Relaxed structures: BaPb2As2O8

Biaxial strain was applied to BaPb2As2O8 in the (010) plane. Positive strain is tensile. Indices refer to the conventional cell of the ordered crystal (P1). The atoms and the rest of the lattice relaxed, so that the only stress is the imposed one.

BaPb2As2O8 (P1), relaxed in PBE (CP2K):
13
Lattice="2.7296 -1.2522 5.0796 5.7276 0.0235 -0.0002 -2.6788 7.3471 0.0274" pbc="T T T"
Pb 0.253 0.104 0.097
O 2.724 5.049 1.323
O 1.504 1.904 1.421
O 4.31 1.58 1.501
Pb 0.201 4.413 1.484
O -0.285 6.713 1.649
As 2.816 0.981 2.119
As 2.89 5.052 3.067
O 4.366 4.275 3.506
O 1.44 4.206 3.587
O 5.423 -0.739 3.72
O 2.784 1.11 3.845
Ba 5.714 1.836 4.219

BaPb2As2O8 (P1), -2% biaxial strain in the (010) plane, relaxed in PBEsol (VASP):
13
Lattice="2.5835 -1.2172 5.0649 5.4924 -0.0004 -0.042 -2.5978 6.9969 0.0228" pbc="T T T"
Pb 0.217 0.09 0.067
O 1.464 1.868 1.343
O 2.565 4.823 1.29
O 4.21 1.492 1.524
Pb 0.078 4.041 1.452
O -0.318 6.34 1.642
As 2.699 0.933 2.108
As 2.718 4.793 3.013
O 4.16 3.985 3.431
O 1.296 3.948 3.512
O 5.219 -0.697 3.746
O 2.628 1.087 3.814
Ba 5.421 1.758 4.235

BaPb2As2O8 (P1), -2% biaxial strain in the (010) plane, relaxed in PBE (CP2K):
13
Lattice="2.6405 -1.2234 5.1832 5.6123 0.0233 -0.0367 -2.6242 7.2 0.0478" pbc="T T T"
Pb 0.229 0.084 0.088
O 1.488 1.923 1.386
O 2.651 4.987 1.38
Pb 0.148 4.257 1.53
O 4.269 1.544 1.555
O -0.321 6.579 1.686
As 2.748 0.98 2.145
As 2.812 4.956 3.125
O 4.28 4.161 3.542
O 1.37 4.104 3.63
O 5.323 -0.727 3.834
O 2.691 1.114 3.868
Ba 5.558 1.816 4.318

BaPb2As2O8 (P1), -1% biaxial strain in the (010) plane, relaxed in PBEsol (VASP):
13
Lattice="2.6342 -1.2295 5.0082 5.5486 -0.0003 -0.0167 -2.6244 7.0683 0.0112" pbc="T T T"
Pb 0.222 0.101 0.072
O 2.616 4.84 1.267
O 1.46 1.856 1.365
Pb 0.106 4.114 1.43
O 4.223 1.531 1.49
O -0.282 6.407 1.613
As 2.732 0.937 2.09
As 2.762 4.836 2.989
O 4.213 4.049 3.426
O 1.339 3.991 3.497
O 5.266 -0.699 3.683
O 2.678 1.084 3.798
Ba 5.5 1.768 4.182

BaPb2As2O8 (P1), -1% biaxial strain in the (010) plane, relaxed in PBE (CP2K):
13
Lattice="2.689 -1.2369 5.1296 5.6698 0.0237 -0.0143 -2.6511 7.2734 0.0367" pbc="T T T"
Pb 0.242 0.093 0.094
O 1.491 1.912 1.41
O 2.696 5.011 1.352
O 4.287 1.571 1.524
Pb 0.175 4.334 1.509
O -0.295 6.647 1.662
As 2.784 0.982 2.132
As 2.854 5.003 3.097
O 4.327 4.222 3.532
O 1.408 4.154 3.611
O 5.369 -0.728 3.769
O 2.742 1.11 3.857
Ba 5.639 1.827 4.27

BaPb2As2O8 (P1), +1% biaxial strain in the (010) plane, relaxed in PBEsol (VASP):
13
Lattice="2.7137 -1.26 4.9054 5.6609 -0.0003 0.0115 -2.6775 7.2111 -0.0099" pbc="T T T"
Pb 0.23 0.128 0.077
O 2.666 4.907 1.21
O 4.268 1.556 1.439
O 1.483 1.837 1.382
Pb 0.158 4.267 1.381
O -0.249 6.533 1.581
As 2.797 0.936 2.056
As 2.831 4.928 2.931
O 4.294 4.156 3.374
O 1.405 4.084 3.453
O 5.371 -0.719 3.586
O 2.765 1.084 3.766
Ba 5.642 1.786 4.07

BaPb2As2O8 (P1), +1% biaxial strain in the (010) plane, relaxed in PBE (CP2K):
13
Lattice="2.7679 -1.267 5.0327 5.7846 0.0243 0.0122 -2.7048 7.4202 0.0188" pbc="T T T"
Pb 0.268 0.116 0.099
O 2.745 5.09 1.292
O 1.526 1.895 1.429
O 4.34 1.585 1.483
Pb 0.225 4.492 1.459
O -0.273 6.778 1.642
As 2.853 0.978 2.109
As 2.921 5.103 3.035
O 4.401 4.333 3.479
O 1.469 4.257 3.562
O 5.465 -0.748 3.672
O 2.827 1.111 3.835
Ba 5.788 1.846 4.173

BaPb2As2O8 (P1), +2% biaxial strain in the (010) plane, relaxed in PBEsol (VASP):
13
Lattice="2.7502 -1.2748 4.8576 5.7169 -0.0003 0.0222 -2.704 7.2825 -0.0184" pbc="T T T"
Pb 0.236 0.141 0.078
O 2.68 4.945 1.182
O 4.295 1.561 1.416
O 1.503 1.828 1.386
Pb 0.183 4.345 1.357
O -0.236 6.595 1.573
As 2.831 0.934 2.041
As 2.861 4.977 2.901
O 4.328 4.211 3.344
O 1.434 4.133 3.432
O 5.419 -0.73 3.54
O 2.809 1.086 3.751
Ba 5.712 1.794 4.02

BaPb2As2O8 (P1), +2% biaxial strain in the (010) plane, relaxed in PBE (CP2K):
13
Lattice="2.8059 -1.283 4.9886 5.8419 0.0245 0.0241 -2.7316 7.4937 0.0089" pbc="T T T"
Pb 0.284 0.127 0.102
O 2.764 5.131 1.26
O 1.552 1.886 1.435
Pb 0.245 4.57 1.434
O 4.371 1.588 1.467
O -0.263 6.843 1.634
As 2.89 0.975 2.1
As 2.95 5.155 3.002
O 4.433 4.392 3.449
O 1.498 4.308 3.537
O 5.507 -0.758 3.624
O 2.869 1.11 3.826
Ba 5.862 1.854 4.133

BaPb2As2O8 (P1), +2% biaxial strain in the (010) plane, other dimensions held, relaxed in PBEsol (VASP):
13
Lattice="2.7304 -1.2693 4.9555 5.7169 -0.0003 0.0006 -2.704 7.2825 -0.0002" pbc="T T T"
Pb 0.25 0.149 0.094
O 2.664 4.975 1.235
O 1.524 1.844 1.382
Pb 0.166 4.349 1.436
O 4.311 1.529 1.467
O -0.271 6.601 1.598
As 2.824 0.929 2.071
As 2.849 4.988 2.957
O 4.315 4.204 3.382
O 1.414 4.147 3.481
O 5.425 -0.733 3.617
O 2.778 1.072 3.783
Ba 5.684 1.799 4.108

BaPb2As2O8 (P1), +2% biaxial strain in the (010) plane, other dimensions held, relaxed in PBE (CP2K):
13
Lattice="2.7837 -1.2768 5.0795 5.8419 0.0245 -0.0005 -2.7316 7.4937 0.0288" pbc="T T T"
Pb 0.297 0.129 0.11
O 2.743 5.168 1.317
O 1.57 1.903 1.421
O 4.385 1.559 1.513
Pb 0.233 4.575 1.506
O -0.298 6.85 1.661
As 2.88 0.974 2.122
As 2.938 5.165 3.061
O 4.422 4.385 3.484
O 1.478 4.317 3.589
O 5.511 -0.765 3.711
O 2.835 1.103 3.849
Ba 5.83 1.856 4.201
